Relaxed structures: TiRu2RhAl2

A uniaxial stress strained TiRu2RhAl2 along [010]. Positive strain is tensile. Indices refer to the conventional cell of the ordered crystal (Cmmm). The atoms and the rest of the lattice relaxed, so that the only stress is the imposed one.

TiRu2RhAl2 (Cmmm), -1.2% uniaxial strain along [010], relaxed in r2SCAN:
{"group": "Cmmm", "cell": {"a": 4.29, "b": 12.45, "c": 3.049}, "sites": [["Al", "4i", 0, 0.3322, 0], ["Rh", "2c", 0, 0.5, 0.5], ["Ru", "4j", 0, 0.166, 0.5], ["Ti", "2a", 0, 0, 0]]}

TiRu2RhAl2 (Cmmm), -1.2% uniaxial strain along [010], relaxed in PBEsol:
{"group": "Cmmm", "cell": {"a": 4.275, "b": 12.39, "c": 3.043}, "sites": [["Al", "4i", 0, 0.3325, 0], ["Rh", "2c", 0, 0.5, 0.5], ["Ru", "4j", 0, 0.166, 0.5], ["Ti", "2a", 0, 0, 0]]}

TiRu2RhAl2 (Cmmm), -1.2% uniaxial strain along [010], relaxed in r2SCAN+SOC:
{"group": "Cmmm", "cell": {"a": 4.29, "b": 12.448, "c": 3.05}, "sites": [["Al", "4i", 0, 0.3322, 0], ["Rh", "2c", 0, 0.5, 0.5], ["Ru", "4j", 0, 0.1661, 0.5], ["Ti", "2a", 0, 0, 0]]}

TiRu2RhAl2 (Cmmm), -1.2% uniaxial strain along [010], relaxed in HSE06:
{"group": "Cmmm", "cell": {"a": 4.278, "b": 12.41, "c": 3.032}, "sites": [["Al", "4i", 0, 0.332, 0], ["Rh", "2c", 0, 0.5, 0.5], ["Ru", "4j", 0, 0.1656, 0.5], ["Ti", "2a", 0, 0, 0]]}

TiRu2RhAl2 (Cmmm), +1.2% uniaxial strain along [010], relaxed in r2SCAN:
{"group": "Cmmm", "cell": {"a": 4.255, "b": 12.752, "c": 3.033}, "sites": [["Al", "4i", 0, 0.3317, 0], ["Rh", "2c", 0, 0.5, 0.5], ["Ru", "4j", 0, 0.1656, 0.5], ["Ti", "2a", 0, 0, 0]]}

TiRu2RhAl2 (Cmmm), +1.2% uniaxial strain along [010], relaxed in PBEsol:
{"group": "Cmmm", "cell": {"a": 4.241, "b": 12.691, "c": 3.024}, "sites": [["Al", "4i", 0, 0.3322, 0], ["Rh", "2c", 0, 0.5, 0.5], ["Ru", "4j", 0, 0.1656, 0.5], ["Ti", "2a", 0, 0, 0]]}

TiRu2RhAl2 (Cmmm), +1.2% uniaxial strain along [010], relaxed in r2SCAN+SOC:
{"group": "Cmmm", "cell": {"a": 4.254, "b": 12.75, "c": 3.033}, "sites": [["Al", "4i", 0, 0.3318, 0], ["Rh", "2c", 0, 0.5, 0.5], ["Ru", "4j", 0, 0.1656, 0.5], ["Ti", "2a", 0, 0, 0]]}

TiRu2RhAl2 (Cmmm), +1.2% uniaxial strain along [010], relaxed in HSE06:
{"group": "Cmmm", "cell": {"a": 4.24, "b": 12.712, "c": 3.019}, "sites": [["Al", "4i", 0, 0.3314, 0], ["Rh", "2c", 0, 0.5, 0.5], ["Ru", "4j", 0, 0.165, 0.5], ["Ti", "2a", 0, 0, 0]]}

TiRu2RhAl2 (Cmmm), +2.4% uniaxial strain along [010], relaxed in r2SCAN:
{"group": "Cmmm", "cell": {"a": 4.238, "b": 12.904, "c": 3.026}, "sites": [["Al", "4i", 0, 0.3314, 0], ["Rh", "2c", 0, 0.5, 0.5], ["Ru", "4j", 0, 0.1653, 0.5], ["Ti", "2a", 0, 0, 0]]}

TiRu2RhAl2 (Cmmm), +2.4% uniaxial strain along [010], relaxed in PBEsol:
{"group": "Cmmm", "cell": {"a": 4.225, "b": 12.842, "c": 3.017}, "sites": [["Al", "4i", 0, 0.3319, 0], ["Rh", "2c", 0, 0.5, 0.5], ["Ru", "4j", 0, 0.1654, 0.5], ["Ti", "2a", 0, 0, 0]]}

TiRu2RhAl2 (Cmmm), +2.4% uniaxial strain along [010], relaxed in r2SCAN+SOC:
{"group": "Cmmm", "cell": {"a": 4.237, "b": 12.902, "c": 3.027}, "sites": [["Al", "4i", 0, 0.3315, 0], ["Rh", "2c", 0, 0.5, 0.5], ["Ru", "4j", 0, 0.1654, 0.5], ["Ti", "2a", 0, 0, 0]]}

TiRu2RhAl2 (Cmmm), +2.4% uniaxial strain along [010], relaxed in HSE06:
{"group": "Cmmm", "cell": {"a": 4.222, "b": 12.863, "c": 3.014}, "sites": [["Al", "4i", 0, 0.331, 0], ["Rh", "2c", 0, 0.5, 0.5], ["Ru", "4j", 0, 0.1646, 0.5], ["Ti", "2a", 0, 0, 0]]}

TiRu2RhAl2 (Cmmm), +2.4% uniaxial strain along [010], other dimensions held, relaxed in r2SCAN:
{"group": "Cmmm", "cell": {"a": 4.272, "b": 12.904, "c": 3.04}, "sites": [["Al", "4i", 0, 0.3316, 0], ["Rh", "2c", 0, 0.5, 0.5], ["Ru", "4j", 0, 0.1653, 0.5], ["Ti", "2a", 0, 0, 0]]}

TiRu2RhAl2 (Cmmm), +2.4% uniaxial strain along [010], other dimensions held, relaxed in PBEsol:
{"group": "Cmmm", "cell": {"a": 4.258, "b": 12.842, "c": 3.033}, "sites": [["Al", "4i", 0, 0.3321, 0], ["Rh", "2c", 0, 0.5, 0.5], ["Ru", "4j", 0, 0.1654, 0.5], ["Ti", "2a", 0, 0, 0]]}

TiRu2RhAl2 (Cmmm), +2.4% uniaxial strain along [010], other dimensions held, relaxed in r2SCAN+SOC:
{"group": "Cmmm", "cell": {"a": 4.272, "b": 12.902, "c": 3.041}, "sites": [["Al", "4i", 0, 0.3317, 0], ["Rh", "2c", 0, 0.5, 0.5], ["Ru", "4j", 0, 0.1654, 0.5], ["Ti", "2a", 0, 0, 0]]}

TiRu2RhAl2 (Cmmm), +2.4% uniaxial strain along [010], other dimensions held, relaxed in HSE06:
{"group": "Cmmm", "cell": {"a": 4.258, "b": 12.863, "c": 3.026}, "sites": [["Al", "4i", 0, 0.3312, 0], ["Rh", "2c", 0, 0.5, 0.5], ["Ru", "4j", 0, 0.1646, 0.5], ["Ti", "2a", 0, 0, 0]]}
